Crystal record: Mg3Cu2Se5 (R-3m)

This crystal was modelled from Mg3Zn2O5 (R-3m; itself made from MgO by substitution) by replacing O by Se, then replacing Zn by Cu.

We optimised the atoms and lattice with plane-wave r2SCAN, keeping the symmetry. For comparison we relaxed it with the hybrid HSE06, PBEsol and the machine-learned potential MACE-MPA-0.

Computing times, on virtual CPUs of a shared Intel Xeon server
Method | k-points | One run
r2SCAN | 10×10×10 | 3.1 min on 2 CPUs
PBEsol | 10×10×10 | 2.5 min on 2 CPUs
HSE06 | 10×10×10 | 2.4 min on 16 CPUs
MACE-MPA-0 | n/a | under 1 s on 1 CPU
One run is the wall time to compute the 10-atom cell from scratch, at fixed geometry with those k-points, plus any analysis of its bands, orbitals and charges, which differs between methods.

A machine-learned potential finds that this structure, once disturbed, distorts and gains at least 8 meV per atom. HSE06 tends to make a metal's bands too wide and its moments too large, so a GGA is often nearer to measurement. The density of states is a broadened average over interpolated bands, and can be 20% or more from the value at the Fermi level itself.

Property | r2SCAN | HSE06 | PBEsol | MACE-MPA-0
Formation energy (eV/atom) | −0.798 | −0.735 | −0.673 | −0.677
Volume per atom (Å³) | 19.12 | 19.14 | 18.67 | 19.52
Bulk modulus (GPa) | n/a | n/a | n/a | 67
Density of states at E_F (states/eV per atom) | 0.72 | 0.61 | 0.67 | n/a

It has no band gap in r2SCAN, and the states at the Fermi level are mainly Se p and Cu d. It has none in HSE06 either.

At 0 K, MACE-MPA-0 finds no imaginary vibration in a supercell of 40 atoms.

The crystal is trigonal (R-3m). Its primitive cell in POSCAR format:
Mg3Cu2Se5
1.0
1.8929 3.2786 0
-1.8929 3.2786 0
0 -2.1857 15.4026
Se Mg Cu
5 3 2
Direct
0.9033 0.9033 0.7099
0.5 0.5 0.5
0.0967 0.0967 0.2901
0.7014 0.7014 0.1042
0.2986 0.2986 0.8958
0.2013 0.2013 0.6038
0.7987 0.7987 0.3962
0 0 0
0.6005 0.6005 0.8014
0.3995 0.3995 0.1986